Relaxed structures from a DFT study of Rh on Si's site in Si3N4 (P63/m)

They can include metastable forms and reference structures, such as a clean host or a free molecule. Learned potentials proposed many of the starting structures, and made any amorphous part.

A periodic cell (N96RhSi71, atomic moments summing to 0.9 μB), relaxed in r2SCAN:
168
Lattice="0 13.1731 0 11.4083 6.5866 0 -3.8028 6.5866 -11.6244" pbc="T T T"
N -2.399 8.649 -10.9
N 1.025 10.98 -10.902
N 3.79 10.96 -10.9
Si 5.38 11.633 -10.901
Si -2.08 11.758 -10.906
Si 2.418 12.009 -10.902
N 5.136 13.34 -10.903
N -2.293 13.463 -10.906
N 1.349 15.134 -10.904
Si -0.218 15.869 -10.902
Rh 7.182 16.086 -10.895
N 4.964 17.459 -10.901
N -2.784 17.601 -10.901
N 0.007 17.582 -10.902
N 7.686 17.872 -10.916
Si 1.604 18.244 -10.899
Si -1.381 18.628 -10.901
Si 6.197 18.719 -10.903
N 1.404 19.963 -10.897
N 5.182 21.75 -10.898
Si 3.582 22.423 -10.897
Si -1.617 8.132 -9.453
Si 2.181 14.677 -9.453
N 3.773 15.342 -9.458
N 2.469 17.798 -9.46
N -1.419 6.398 -9.447
N -0.002 8.778 -9.438
Si 0.224 10.487 -9.445
N -1.336 11.24 -9.445
N 6.222 11.201 -9.442
N 2.371 12.954 -9.447
Si 5.118 14.253 -9.425
Si -2.407 14.364 -9.442
N -1.02 15.391 -9.438
Si 4.033 17.039 -9.437
N 6.133 19.585 -9.427
Si 1.372 20.909 -9.443
Si 6.011 21.316 -9.436
N 2.784 21.914 -9.445
N 7.608 21.971 -9.446
Si 7.816 23.691 -9.448
N 6.559 15.123 -9.292
Si -1.378 5.443 -7.998
N -2.404 8.575 -7.972
Si 3.581 9.246 -7.991
N 1.025 10.98 -7.989
N 3.789 10.955 -7.994
Si -2.219 11.646 -8.009
Si 5.378 11.623 -7.98
Si 2.419 12.008 -7.991
N 5.121 13.327 -7.955
N -2.411 13.376 -8.012
N 1.368 15.139 -7.996
Si 7.397 15.789 -7.965
Si -0.205 15.866 -7.993
N 7.592 17.533 -8.034
N 0.013 17.579 -7.998
N 4.828 17.556 -7.992
Si 1.611 18.24 -8
Si 6.217 18.591 -7.995
N 1.414 19.96 -7.992
N 5.179 21.747 -7.983
N 8.626 24.178 -7.992
N -1.382 11.196 -6.555
N -1.022 15.347 -6.555
Si 8.986 20.907 -6.554
N -1.404 6.377 -6.536
Si 1.382 7.733 -6.537
Si -1.58 8.102 -6.533
N 2.786 8.745 -6.537
N 0.008 8.777 -6.531
Si 0.207 10.494 -6.542
Si 7.818 10.495 -6.542
N 6.23 11.19 -6.532
N 2.379 12.958 -6.54
Si 5.172 14.306 -6.529
Si 2.207 14.683 -6.546
N 6.588 15.312 -6.508
N 3.799 15.357 -6.542
Si 4.012 17.069 -6.539
N 2.433 17.787 -6.542
N 6.193 19.543 -6.546
Si 6.016 21.273 -6.54
N 7.607 21.951 -6.547
N 0 4.381 -5.084
Si 1.592 5.059 -5.088
Si -1.38 5.424 -5.089
N 1.41 6.784 -5.084
N 5.177 8.548 -5.09
Si 3.592 9.253 -5.09
N 1.014 10.995 -5.09
N 3.802 10.969 -5.088
N 8.625 10.991 -5.088
Si 5.394 11.644 -5.079
Si 2.418 12.011 -5.087
N 5.204 13.364 -5.073
N 1.378 15.141 -5.097
N 8.987 15.137 -5.082
Si -0.209 15.835 -5.104
Si 7.398 15.83 -5.073
N 4.818 17.575 -5.091
N 7.601 17.55 -5.096
Si 9.194 18.23 -5.1
Si 6.22 18.593 -5.091
N 9.006 19.952 -5.108
N -1.016 15.317 -3.668
Si 8.977 20.897 -3.652
N 2.426 4.614 -3.632
N 6.184 6.371 -3.641
Si 1.381 7.739 -3.635
Si 6.01 8.095 -3.638
N 0.003 8.78 -3.631
N 2.783 8.763 -3.637
N 7.601 8.771 -3.643
Si 0.212 10.498 -3.636
Si 7.818 10.484 -3.639
N 6.238 11.197 -3.628
N 2.395 12.967 -3.64
N 9.998 12.959 -3.633
Si 5.185 14.318 -3.629
Si 2.221 14.691 -3.646
Si 9.82 14.689 -3.633
N 6.59 15.33 -3.627
N 3.811 15.362 -3.643
Si 4.012 17.078 -3.637
N 10.031 17.78 -3.646
Si -0.206 2.626 -2.211
N -0.009 4.367 -2.152
Si 1.588 5.064 -2.177
Si 6.222 5.422 -2.188
N 1.399 6.794 -2.176
N 5.17 8.553 -2.189
Si 3.597 9.279 -2.194
N 1.021 11.007 -2.186
N 3.817 10.992 -2.178
N 8.634 10.972 -2.186
Si 5.414 11.655 -2.172
Si 2.425 12.031 -2.179
Si 10.023 12.009 -2.185
N 5.217 13.373 -2.174
N 1.399 15.164 -2.204
N 8.983 15.164 -2.19
Si 7.386 15.834 -2.178
N 7.592 17.544 -2.182
N 4.83 17.567 -2.191
Si 9.181 18.212 -2.197
N 8.933 19.919 -2.223
N 10.362 8.552 -0.88
Si 8.924 7.67 -0.752
N 9.931 13.002 -0.752
Si 4.03 3.9 -0.736
N 2.471 4.656 -0.741
N 6.175 6.369 -0.733
Si 1.396 7.781 -0.743
Si 5.984 8.091 -0.731
N 0.002 8.799 -0.731
N 2.785 8.806 -0.745
N 7.576 8.756 -0.725
Si 0.212 10.519 -0.73
Si 7.838 10.453 -0.741
N 6.273 11.211 -0.713
N 2.384 12.985 -0.73
Si 5.175 14.323 -0.725
Si 2.187 14.72 -0.723
Si 9.813 14.731 -0.738
N 6.587 15.329 -0.724
N 3.801 15.365 -0.738
N 10.026 17.788 -0.736

A periodic cell (N96RhSi71, charge +2, atomic moments summing to 0.7 μB), relaxed in r2SCAN:
168
Lattice="0 13.1731 0 11.4083 6.5866 0 -3.8028 6.5866 -11.6244" pbc="T T T"
N -2.412 8.583 -10.898
N 1.017 10.987 -10.899
N 3.797 10.973 -10.898
Si 5.39 11.639 -10.899
Si -2.102 11.728 -10.901
Si 2.417 12.01 -10.901
N -2.362 13.42 -10.902
N 5.183 13.364 -10.899
N 1.353 15.133 -10.903
Si -0.219 15.858 -10.903
Rh 7.24 15.996 -10.901
N 4.917 17.47 -10.897
N -2.784 17.592 -10.899
N 0.004 17.572 -10.896
N 7.622 17.775 -10.896
Si 1.596 18.244 -10.896
Si -1.382 18.613 -10.897
Si 6.14 18.71 -10.895
N 1.404 19.965 -10.894
N 5.177 21.744 -10.894
Si 3.584 22.433 -10.893
Si 2.181 14.679 -9.452
N 3.775 15.352 -9.453
N 2.453 17.8 -9.453
N -1.418 6.385 -9.44
Si -1.6 8.105 -9.419
N -0.009 8.779 -9.441
N 2.779 8.757 -9.442
Si 0.219 10.491 -9.442
N -1.361 11.217 -9.443
N 6.226 11.203 -9.442
N 2.386 12.959 -9.448
Si 5.112 14.274 -9.427
Si -2.421 14.354 -9.438
N -1.023 15.367 -9.447
Si 4.013 17.054 -9.429
N 6.143 19.579 -9.426
Si 1.378 20.911 -9.442
Si 6.006 21.315 -9.432
N 7.602 21.966 -9.443
Si 7.817 23.685 -9.445
N 6.568 15.205 -9.289
Si -1.381 5.431 -7.988
N -2.407 8.566 -7.963
Si 3.584 9.256 -7.987
N 1.018 10.988 -7.991
N 3.794 10.968 -7.993
Si 5.388 11.63 -7.982
Si -2.214 11.657 -7.994
Si 2.417 12.011 -7.992
N -2.406 13.379 -8.004
N 5.169 13.353 -7.968
N 1.368 15.138 -7.997
Si -0.209 15.854 -7.999
N 7.598 17.55 -8.02
N 0.009 17.569 -7.996
N 4.827 17.561 -7.99
Si 1.603 18.244 -7.993
Si 6.213 18.598 -7.985
N 1.411 19.964 -7.991
N 5.175 21.745 -7.98
N 8.624 24.172 -7.989
Si 7.419 15.824 -7.921
N -1.022 15.347 -6.557
N -1.405 6.375 -6.532
Si 1.388 7.736 -6.536
Si -1.578 8.097 -6.517
N 0.008 8.779 -6.532
N 2.785 8.755 -6.536
Si 0.208 10.499 -6.539
Si 7.815 10.497 -6.538
N -1.379 11.2 -6.547
N 6.23 11.197 -6.533
N 2.389 12.96 -6.544
Si 5.178 14.317 -6.521
Si 2.21 14.683 -6.549
N 6.588 15.329 -6.498
N 3.801 15.36 -6.542
Si 4.01 17.075 -6.535
N 2.431 17.788 -6.54
N 6.19 19.547 -6.54
Si 8.985 20.912 -6.547
Si 6.012 21.276 -6.535
N 7.604 21.952 -6.54
N 0.002 4.385 -5.084
Si 1.594 5.066 -5.088
Si -1.383 5.423 -5.083
N 1.411 6.789 -5.084
N 5.176 8.549 -5.085
Si 3.593 9.255 -5.087
N 1.015 10.996 -5.089
N 3.802 10.971 -5.087
N 8.623 10.991 -5.084
Si 5.394 11.647 -5.079
Si 2.42 12.012 -5.091
N 5.207 13.369 -5.074
N 1.379 15.141 -5.1
N 8.985 15.139 -5.074
Si -0.206 15.84 -5.115
Si 7.399 15.838 -5.059
N 4.817 17.579 -5.088
N 7.603 17.556 -5.09
Si 9.195 18.237 -5.093
Si 6.219 18.597 -5.086
N 9.008 19.959 -5.102
Si 2.226 14.685 -3.657
N -1.018 15.33 -3.675
Si 8.979 20.905 -3.653
N 2.424 4.615 -3.631
N 6.19 6.373 -3.635
Si 1.382 7.741 -3.636
Si 6.009 8.097 -3.635
N 0.001 8.779 -3.632
N 2.782 8.764 -3.635
N 7.602 8.774 -3.638
Si 0.21 10.497 -3.636
Si 7.813 10.488 -3.637
N 6.234 11.199 -3.626
N 2.396 12.962 -3.64
N 9.996 12.959 -3.627
Si 5.185 14.321 -3.627
Si 9.819 14.688 -3.626
N 6.588 15.338 -3.617
N 3.81 15.366 -3.641
Si 4.011 17.081 -3.636
N 10.031 17.783 -3.642
Si -0.187 2.653 -2.251
N -0.005 4.378 -2.151
Si 1.59 5.071 -2.183
Si 6.22 5.423 -2.185
N 1.399 6.794 -2.178
N 5.169 8.55 -2.185
Si 3.591 9.269 -2.188
N 1.019 11 -2.185
N 3.811 10.983 -2.175
N 8.63 10.973 -2.18
Si 5.404 11.655 -2.174
Si 2.423 12.018 -2.184
Si 10.018 12.01 -2.182
N 5.211 13.377 -2.171
N 1.396 15.153 -2.21
N 8.98 15.158 -2.182
Si 7.388 15.841 -2.17
N 4.821 17.574 -2.184
N 7.597 17.554 -2.18
Si 9.189 18.217 -2.191
N 8.969 19.939 -2.208
N 10.366 8.62 -0.886
Si 2.204 14.693 -0.752
Si 4.022 3.904 -0.732
N 2.443 4.632 -0.733
N 6.187 6.371 -0.73
Si 8.914 7.687 -0.748
Si 1.383 7.768 -0.741
Si 5.983 8.092 -0.729
N -0.003 8.792 -0.727
N 2.781 8.781 -0.736
N 7.577 8.765 -0.723
Si 0.212 10.511 -0.729
Si 7.816 10.466 -0.741
N 6.256 11.212 -0.715
N 2.384 12.972 -0.73
N 9.947 12.992 -0.741
Si 5.179 14.324 -0.721
Si 9.81 14.727 -0.731
N 6.582 15.342 -0.719
N 3.795 15.366 -0.727
N 10.029 17.789 -0.732

A periodic cell (N96RhSi71, charge -5), relaxed in r2SCAN:
168
Lattice="0 13.1731 0 11.4083 6.5866 0 -3.8028 6.5866 -11.6244" pbc="T T T"
N -2.534 7.26 -10.903
Rh -3.277 9.161 -10.893
N 1.038 10.968 -10.898
N 3.812 10.973 -10.899
Si -2.211 11.591 -10.893
Si 5.404 11.69 -10.898
Si 2.417 11.998 -10.905
N -2.324 13.419 -10.894
N 5.184 13.394 -10.897
N 1.317 15.14 -10.904
Si -0.246 15.957 -10.9
N -2.759 17.618 -10.897
N -0.046 17.641 -10.897
N 4.781 17.627 -10.891
N 7.621 17.735 -10.88
Si 1.544 18.246 -10.894
Si 6.231 18.592 -10.883
Si -1.522 18.949 -10.897
N 1.437 19.979 -10.895
N 5.176 21.753 -10.884
Si 3.57 22.426 -10.891
Si -1.755 8.108 -9.509
N 2.37 12.953 -9.461
Si -2.406 14.345 -9.46
Si 2.186 14.685 -9.472
N 3.758 15.357 -9.455
Si 7.85 23.71 -9.455
N 2.762 8.747 -9.438
N -0.05 8.793 -9.439
Si 0.194 10.482 -9.449
N 6.24 11.216 -9.441
N -1.288 11.343 -9.409
Si 5.211 14.373 -9.436
N -1.024 15.394 -9.435
Si 4.022 17.066 -9.45
N 2.421 17.779 -9.443
N 6.151 19.583 -9.426
Si 1.3 20.909 -9.439
Si 6.022 21.296 -9.436
N 7.612 21.984 -9.437
N -1.124 6.388 -9.261
N 6.453 15.42 -9.286
Si 3.582 9.247 -8.002
N 1.041 10.961 -7.988
N 3.805 10.96 -8.007
Si -2.203 11.681 -8.003
Si 5.392 11.659 -7.996
Si 2.422 12 -8.017
N -2.406 13.411 -7.986
N 5.162 13.356 -7.978
N 1.368 15.1 -8.004
Si -0.197 15.834 -7.987
Si 7.407 15.842 -8.027
N 4.802 17.618 -7.983
Si 1.614 18.234 -7.987
Si 6.236 18.599 -8.003
N 1.463 19.96 -7.97
N 5.183 21.746 -7.976
N 8.649 24.189 -7.976
Si -1.304 5.418 -7.938
N -2.451 8.5 -7.893
N 0.05 17.519 -7.9
N 7.626 17.588 -7.944
N 2.398 12.948 -6.57
Si 5.223 14.34 -6.557
Si 2.232 14.676 -6.567
N 3.817 15.363 -6.552
N -1.363 6.351 -6.462
Si 1.388 7.731 -6.534
Si -1.592 8.069 -6.514
N 0.007 8.766 -6.515
N 2.796 8.75 -6.533
Si 0.209 10.481 -6.549
Si 7.833 10.513 -6.538
N -1.355 11.228 -6.535
N 6.242 11.203 -6.543
N -1.01 15.34 -6.537
N 6.6 15.368 -6.492
Si 4.029 17.08 -6.54
N 2.448 17.788 -6.52
N 6.196 19.555 -6.532
Si 8.991 20.925 -6.534
Si 6.023 21.278 -6.535
N 7.609 21.968 -6.525
N 0.023 4.375 -5.057
Si 1.607 5.058 -5.071
N 1.42 6.787 -5.074
N 5.19 8.546 -5.076
Si 3.607 9.253 -5.091
N 1.028 10.979 -5.096
N 3.821 10.963 -5.129
N 8.634 10.996 -5.072
Si 5.407 11.658 -5.092
Si 2.434 11.997 -5.127
N 5.234 13.378 -5.093
N 1.399 15.123 -5.127
Si -0.186 15.828 -5.084
Si 7.416 15.841 -5.073
N 4.833 17.577 -5.081
N 7.624 17.565 -5.062
Si 9.209 18.253 -5.086
Si 6.236 18.595 -5.087
N 9.011 19.974 -5.082
Si -1.357 5.414 -5.035
N 9.001 15.136 -5.045
N 2.439 12.935 -3.704
Si 2.218 14.655 -3.655
N -1.006 15.357 -3.668
N 3.815 15.353 -3.658
N 2.453 4.633 -3.623
N 6.195 6.368 -3.634
Si 1.381 7.745 -3.626
Si 6.03 8.092 -3.622
N 0.005 8.79 -3.625
N 2.79 8.753 -3.648
N 7.612 8.781 -3.626
Si 0.222 10.509 -3.628
Si 7.827 10.498 -3.618
N 6.243 11.198 -3.645
N 10.009 12.965 -3.595
Si 5.204 14.324 -3.636
Si 9.824 14.687 -3.602
N 6.603 15.349 -3.619
Si 4.021 17.068 -3.625
N 10.046 17.801 -3.632
Si 9.018 20.928 -3.612
N 3.851 10.931 -2.276
N 1.353 15.081 -2.276
N 0.024 4.408 -2.197
Si 1.604 5.088 -2.158
Si 6.227 5.418 -2.176
N 1.404 6.821 -2.177
N 5.166 8.512 -2.186
Si 3.603 9.248 -2.191
N 1.043 11.013 -2.193
N 8.603 11.03 -2.174
Si 5.414 11.651 -2.178
Si 2.497 12.003 -2.228
N 5.268 13.376 -2.197
N 8.987 15.162 -2.162
Si 7.387 15.837 -2.156
N 4.846 17.553 -2.185
N 7.609 17.552 -2.17
Si 9.195 18.248 -2.176
N 8.956 19.945 -2.193
Si -0.197 2.664 -2.131
Si 10.042 12.008 -2.134
N 10.253 8.832 -0.874
N 2.686 12.972 -0.908
N 2.517 4.756 -0.751
Si 3.999 3.896 -0.724
N 6.172 6.368 -0.727
Si 1.397 7.757 -0.705
Si 9.01 7.786 -0.733
Si 5.986 8.098 -0.712
N 0.007 8.809 -0.72
N 2.779 8.807 -0.744
N 7.557 8.772 -0.718
Si 0.243 10.535 -0.713
Si 7.823 10.48 -0.709
N 6.221 11.192 -0.722
N 9.957 12.995 -0.715
Si 5.106 14.324 -0.727
Si 2.051 14.693 -0.661
Si 9.825 14.708 -0.707
N 6.565 15.337 -0.719
N 3.755 15.38 -0.732
N 10.044 17.805 -0.73

A periodic cell (N96RhSi71, charge -4, atomic moments summing to 0.8 μB), relaxed in r2SCAN:
168
Lattice="0 13.1731 0 11.4083 6.5866 0 -3.8028 6.5866 -11.6244" pbc="T T T"
N -2.237 8.558 -10.923
N 3.789 10.947 -10.899
N 1.018 10.954 -10.897
Si -2.27 11.6 -10.872
Si 5.369 11.667 -10.913
Si 2.406 11.988 -10.899
N 5.096 13.346 -10.937
N -2.346 13.387 -10.897
N 1.257 15.073 -10.929
Si -0.258 15.873 -10.911
N -2.785 17.604 -10.902
N -0.001 17.575 -10.899
N 4.766 17.646 -10.908
Si 1.632 18.204 -10.857
Si -1.372 18.638 -10.891
Si 6.238 18.557 -10.878
N 1.429 19.947 -10.892
N 5.189 21.734 -10.89
Si 3.599 22.409 -10.894
N 7.593 17.607 -10.832
Rh 7.221 15.423 -10.361
N 3.628 15.287 -9.556
N 6.221 11.203 -9.462
N 2.309 12.922 -9.451
Si -2.424 14.328 -9.453
Si 5.152 14.42 -9.488
Si 2.104 14.648 -9.479
N -1.396 6.384 -9.421
Si -1.618 8.14 -9.435
N 0.038 8.769 -9.392
Si 0.205 10.476 -9.432
N -1.35 11.224 -9.423
N -1.052 15.39 -9.446
Si 4.241 16.917 -9.378
N 2.455 17.725 -9.428
N 6.183 19.574 -9.428
Si 1.389 20.898 -9.433
Si 6.019 21.272 -9.436
N 2.809 21.907 -9.437
N 7.606 21.969 -9.443
Si 7.812 23.688 -9.449
N 5.773 15.946 -8.956
Si 7.371 15.886 -8.158
Si -1.37 5.445 -7.983
Si 3.606 9.26 -7.992
N 1.028 10.973 -7.972
N 3.803 10.978 -7.997
N 8.619 11.017 -7.99
Si -2.221 11.657 -7.987
Si 5.39 11.685 -8.016
Si 2.411 12.008 -7.996
N -2.372 13.399 -7.992
N 5.209 13.387 -8.031
N 1.318 15.101 -7.996
Si -0.23 15.863 -7.995
N 0.002 17.568 -7.978
Si 1.626 18.208 -8.01
Si 6.209 18.634 -7.963
N 1.438 19.946 -7.976
N 5.194 21.749 -7.976
N -2.342 8.622 -7.924
N 7.605 17.625 -7.906
N 4.677 17.852 -7.896
N 6.225 11.217 -6.554
N 2.398 12.975 -6.55
Si 5.239 14.384 -6.61
Si 2.233 14.711 -6.571
N 3.821 15.408 -6.582
N -1.395 6.379 -6.514
Si 1.404 7.726 -6.532
Si -1.565 8.115 -6.516
N 0.041 8.774 -6.479
N 2.807 8.753 -6.535
Si 0.214 10.489 -6.528
Si 7.811 10.519 -6.542
N -1.352 11.225 -6.527
N 6.672 15.317 -6.538
N -1.033 15.369 -6.542
Si 3.991 17.145 -6.522
N 2.372 17.751 -6.5
N 6.231 19.592 -6.495
Si 8.985 20.925 -6.542
Si 6.024 21.296 -6.522
N 7.61 21.978 -6.535
N -0.017 4.384 -5.068
Si 1.57 5.053 -5.064
Si -1.386 5.43 -5.068
N 1.424 6.783 -5.07
N 5.183 8.573 -5.07
Si 3.6 9.271 -5.086
N 1.026 11.002 -5.076
N 3.803 10.987 -5.099
N 8.607 11.017 -5.082
Si 5.392 11.682 -5.105
Si 2.424 12.03 -5.097
N 5.207 13.4 -5.124
N 1.389 15.142 -5.111
N 9.021 15.153 -5.051
Si -0.205 15.837 -5.093
Si 7.425 15.83 -5.107
N 4.811 17.609 -5.06
N 7.611 17.56 -5.052
Si 9.196 18.247 -5.089
Si 6.233 18.606 -5.076
N 9.011 19.972 -5.095
Si 5.193 14.328 -3.659
N -0.998 15.327 -3.67
N 3.811 15.368 -3.661
N 2.419 4.61 -3.615
N 6.186 6.379 -3.62
Si 1.387 7.734 -3.621
Si 6.019 8.103 -3.62
N 0.013 8.78 -3.608
N 2.781 8.766 -3.644
N 7.606 8.787 -3.639
Si 0.209 10.499 -3.63
Si 7.806 10.505 -3.626
N 6.216 11.204 -3.65
N 2.398 12.968 -3.644
N 10.006 12.961 -3.613
Si 2.211 14.7 -3.642
Si 9.831 14.683 -3.611
N 6.606 15.33 -3.638
Si 4.007 17.086 -3.623
N 10.035 17.787 -3.636
Si 8.999 20.916 -3.627
N -0.006 4.378 -2.191
Si 1.576 5.045 -2.151
Si 6.219 5.42 -2.173
N 1.418 6.786 -2.173
N 5.149 8.535 -2.184
Si 3.581 9.264 -2.187
N 1.013 11.004 -2.182
N 3.799 10.973 -2.208
N 8.589 11.023 -2.181
Si 5.394 11.646 -2.179
Si 2.423 12.018 -2.187
Si 10.024 11.996 -2.151
N 5.225 13.37 -2.2
N 1.396 15.147 -2.2
N 8.992 15.142 -2.169
Si 7.399 15.823 -2.18
N 7.591 17.536 -2.171
N 4.817 17.576 -2.175
Si 9.175 18.232 -2.19
N 8.915 19.921 -2.223
Si -0.229 2.638 -2.145
N 10.271 8.714 -0.898
Si 8.961 7.746 -0.758
N 2.74 8.804 -0.75
N 2.421 12.954 -0.751
N 3.846 15.352 -0.786
Si 4 3.891 -0.721
N 2.436 4.623 -0.715
N 6.159 6.359 -0.723
Si 1.376 7.733 -0.716
Si 5.978 8.09 -0.718
N -0.004 8.784 -0.72
N 7.544 8.772 -0.748
Si 0.204 10.504 -0.725
Si 7.815 10.482 -0.701
N 6.207 11.179 -0.734
N 9.994 12.967 -0.72
Si 5.197 14.304 -0.729
Si 2.229 14.696 -0.729
Si 9.819 14.674 -0.713
N 6.612 15.307 -0.725
N 10.023 17.784 -0.739

A periodic cell (N48RhSi35, charge -3), relaxed in r2SCAN:
84
Lattice="3.8028 -6.5866 5.8122 -7.6055 0 5.8122 -3.8028 -6.5866 -5.8122" pbc="T T T"
N -2.758 -8.767 -2.184
N -2.411 -4.56 -2.173
N -6.284 -6.44 -2.127
N -0.908 -11.79 -1.041
Si -3.545 -9.307 -0.735
N -5.132 -8.561 -0.706
N -9.009 -6.778 -0.734
N -1.476 -6.754 -0.738
Si -6.221 -5.446 -0.718
Si -1.589 -5.031 -0.74
N -4.789 -4.487 -0.657
N -1.396 -1.964 -0.738
Rh -0.487 -10.321 0.33
N -2.648 -8.876 0.696
N -7.59 -8.756 0.712
Si -5.988 -8.104 0.746
Si -8.98 -7.705 0.725
Si -1.343 -7.671 0.74
N -2.398 -4.567 0.738
Si -2.232 -1.547 0.735
N -6.204 -6.386 0.755
Si -4.012 -3.938 0.751
N -3.819 -2.228 0.751
N 0.093 -8.445 0.903
N -3.816 -11.006 2.149
Si -9.261 -5.01 2.134
Si -2.429 -12.055 2.205
Si -5.402 -11.644 2.187
Si -3.532 -9.319 2.178
N -5.099 -8.522 2.173
N -9.045 -6.757 2.174
N -1.574 -6.756 2.204
Si -6.237 -5.425 2.197
Si 1.418 -5.404 2.214
Si -1.588 -5.042 2.194
N -7.608 -4.386 2.193
N -4.81 -4.428 2.209
N 0.007 -4.376 2.177
Si -7.38 -2.678 2.19
Si 0.229 -2.668 2.178
N -1.365 -1.974 2.19
N -1.118 -11.107 2.384
N -7.574 -8.72 3.545
N 1.11 -6.488 3.535
N -6.146 -11.121 3.614
Si -0.254 -10.556 3.639
N -2.773 -8.78 3.637
Si 1.528 -8.152 3.591
Si -5.99 -8.092 3.638
Si -8.958 -7.718 3.623
Si -1.376 -7.747 3.628
N -6.558 -2.19 3.645
N -3.795 -2.196 3.623
Si -5.173 -1.14 3.64
N -0.045 -8.838 3.69
N -6.17 -6.352 3.655
N -2.41 -4.571 3.654
Si -4.005 -3.898 3.65
Si -2.202 -1.534 3.655
Si -7.794 -10.529 3.842
Si -5.404 -11.611 5.09
N -3.771 -10.976 5.082
Si -3.582 -9.267 5.087
N -5.126 -8.495 5.09
N -1.453 -6.797 5.095
Si 1.341 -5.597 5.059
Si -6.185 -5.384 5.098
Si -1.588 -5.066 5.099
N -7.593 -4.369 5.096
N -4.803 -4.352 5.098
N 0.016 -4.424 5.075
Si -7.404 -2.646 5.084
N -6.187 -11.121 6.497
N -2.766 -8.785 6.546
Si -1.379 -7.747 6.545
N -6.04 -6.273 6.539
N -2.43 -4.604 6.54
N -6.584 -2.153 6.535
Si -5.95 -8.01 6.557
N 1.252 -6.458 6.581
Si -4.016 -3.889 6.592
N -5.112 -8.505 8.009
N -1.449 -6.796 7.994
N -4.812 -4.351 8.042

A periodic cell (N48RhSi35, charge -5), relaxed in r2SCAN:
84
Lattice="3.8028 -6.5866 5.8122 -7.6055 0 5.8122 -3.8028 -6.5866 -5.8122" pbc="T T T"
N -2.937 -8.479 -2.273
N -2.375 -4.602 -2.163
N -6.269 -6.464 -2.134
N -1.826 -10.347 -1.236
Si -3.336 -9.449 -0.788
N -5.144 -8.646 -0.728
N -8.999 -6.803 -0.748
N -1.4 -6.78 -0.726
Si -6.214 -5.464 -0.732
Si -1.573 -5.079 -0.72
N -4.775 -4.494 -0.692
N -1.396 -1.995 -0.713
Rh -0.45 -10.999 0.133
N -7.59 -8.788 0.7
N -2.814 -8.692 0.742
Si -5.962 -8.152 0.701
Si -1.339 -7.775 0.736
Si -8.959 -7.72 0.721
N -6.175 -6.41 0.744
Si -3.999 -3.977 0.734
N -3.838 -2.271 0.724
Si -2.269 -1.547 0.737
N 0.023 -8.681 0.756
N -2.393 -4.626 0.751
Si -2.415 -12.063 2.195
Si -5.378 -11.659 2.165
N -3.795 -11 2.158
Si -3.571 -9.291 2.152
N -5.16 -8.565 2.186
N -8.938 -6.78 2.17
N -1.423 -6.784 2.21
Si -6.209 -5.46 2.197
Si 1.442 -5.393 2.249
Si -9.166 -5.059 2.164
Si -1.555 -5.071 2.21
N -4.795 -4.459 2.193
N -7.549 -4.397 2.242
N 0.026 -4.355 2.216
Si -7.4 -2.686 2.19
Si 0.187 -2.616 2.17
N -1.441 -2.043 2.164
N -1.074 -11.132 2.352
N -6.151 -11.141 3.572
Si -0.207 -10.563 3.602
N -2.791 -8.781 3.627
N -7.586 -8.727 3.573
Si -6.007 -8.118 3.639
Si 1.575 -8.103 3.635
Si -1.382 -7.781 3.626
Si -8.986 -7.731 3.621
N -2.448 -4.655 3.643
Si -4.011 -3.932 3.644
N -6.583 -2.184 3.643
N -3.813 -2.228 3.617
Si -5.174 -1.16 3.631
N -0.002 -8.818 3.67
N -6.151 -6.376 3.665
N 1.395 -6.399 3.65
Si -2.191 -1.574 3.671
Si -7.845 -10.469 3.81
Si -5.434 -11.634 5.08
N -3.763 -10.996 5.062
Si -3.598 -9.289 5.079
N -5.147 -8.527 5.094
N -1.49 -6.857 5.087
Si -6.2 -5.43 5.126
Si -1.632 -5.126 5.109
N -7.587 -4.385 5.121
N -4.817 -4.391 5.097
Si -7.404 -2.662 5.094
Si 1.482 -5.385 5.154
N -0.107 -4.505 5.181
N -2.786 -8.803 6.548
Si -1.382 -7.78 6.538
N -2.47 -4.677 6.541
N -6.586 -2.146 6.528
N -6.038 -11.19 6.56
Si -6.054 -8.112 6.555
N 1.197 -6.487 6.606
N -6.118 -6.335 6.576
Si -4.006 -3.921 6.579
N -5.15 -8.538 8.012
N -1.445 -6.823 7.983
N -4.762 -4.413 8.009
